LiO3Br (R3m)

LiO3Br was derived from KO3Br (R3m) by replacing K by Li.

How was it computed?
The geometry is from r2SCAN (VASP, 520 eV cutoff) under symmetry constraints. Single-point runs followed with G0W0@LDA (ABINIT). Values from PBEsol (VASP) follow a separate relaxation.

Computing times, on virtual CPUs of a shared server
Method | k-points | One run
r2SCAN (VASP) | 6×6×6 | not given
PBEsol (VASP) | 6×6×6 | not given
LAK (VASP) | 6×6×6 | not given
HSE06 (PySCF) | 3×3×3 | 9.6 min on 1 CPU
G0W0@LDA (ABINIT) | 3×3×3 | not given
One run is the wall time to compute the 5-atom cell from scratch, at fixed geometry with those k-points, plus any analysis of its bands, orbitals and charges, which differs between methods.

An atom moved by 1.1 Å as the cell relaxed, so its bonds may not be those that it was built with. A machine-learned potential finds that this structure, once disturbed, distorts and gains at least 59 meV per atom. The G0W0@LDA k-mesh misses a band edge, which was reached by a step of 0.96 eV along the r2SCAN bands. The formation energy's elemental references include the Br2 molecule.

Where are the atoms?
The crystal is trigonal (R3m). Its primitive cell in POSCAR format:
LiO3Br
1.0
2.7918 1.6118 2.9899
-2.7918 1.6118 2.9899
0 -3.2237 2.9899
O Li Br
3 1 1
Direct
0.3888 0.8579 0.3888
0.3888 0.3888 0.8579
0.8579 0.3888 0.3888
0.1122 0.1122 0.1122
0.4672 0.4672 0.4672

What does the calculation predict?
Property | r2SCAN | G0W0@LDA | PBEsol
Band gap (eV) | 4.18 | 6.43 | 3.56
Formation energy (eV/atom) | −0.623 | n/a | −0.674
Volume per atom (Å³) | 16.15 | n/a | 15.84
Mean static permittivity | n/a | n/a | 5.1

In r2SCAN the gap is direct; the valence edge is mainly O p and Br p; the conduction edge is mainly Br p and O p. Local-orbital PBE in the program CP2K disagrees on the formation energy, giving −0.440 eV/atom.

What is known of its stability?
At 0 K, PBEsol finds it unstable, with imaginary vibration at the zone centre (down to 27i cm⁻¹).